Tetragonal Mn2GaAl2Si from first principles

This crystal was derived from Mn2GaAl2Ge (P4mm; itself made from MnAlGe by substitution) by replacing Ge by Si.

Quantum ESPRESSO relaxed the cell in PBE, with GBRV 1.5 ultrasoft PBE pseudopotentials, cutoffs of 50 Ry for the orbitals and 400 Ry for the density, and Gaussian smearing of 0.1 eV. A copy was also relaxed with the machine-learned potential PET-OMat-S.

Computing times, on virtual CPUs of a shared server
Method | k-points | One run
PBE (Quantum ESPRESSO) | 9×9×6 | 92 s on 6 CPUs
r2SCAN+rVV10 (VASP) | 9×9×6 | not given
PET-OMat-S | n/a | under 1 s on 1 CPU
One run is the wall time to compute the 6-atom cell from scratch, at fixed geometry with those k-points, plus any analysis of its bands, orbitals and charges, which differs between methods.

The density of states is a broadened average over interpolated bands, and can be 20% or more from the value at the Fermi level itself. The formation energy's elemental references include antiferromagnetic fcc Mn. Bulk Mn2GaAl2Si was computed with parallel spins. At its relaxed geometry under PBE, one antiparallel start ends about 250 meV per magnetic atom higher, and no other order was tried.

Tetragonal, P4mm (No. 99), with a = 3.818 Å, c = 5.968 Å
Al 1a (0, 0, 0.305), 1b (1/2, 1/2, 0.699)
Mn 2c (0, 1/2, 0.993)
Ga 1b (1/2, 1/2, 0.276)
Si 1a (0, 0, 0.734)

Property | PBE | PET-OMat-S
Formation energy (eV/atom) | −0.244 | −0.251
Spin moment per atom (μB) | 0.63 | n/a
Volume per atom (Å³) | 14.50 | 14.46
Bulk modulus (GPa) | n/a | 121
Density of states at E_F (states/eV per atom) | 0.30 | n/a

It has no band gap in PBE.

At 0 K, PET-OMat-S finds no imaginary vibration in a supercell of 48 atoms.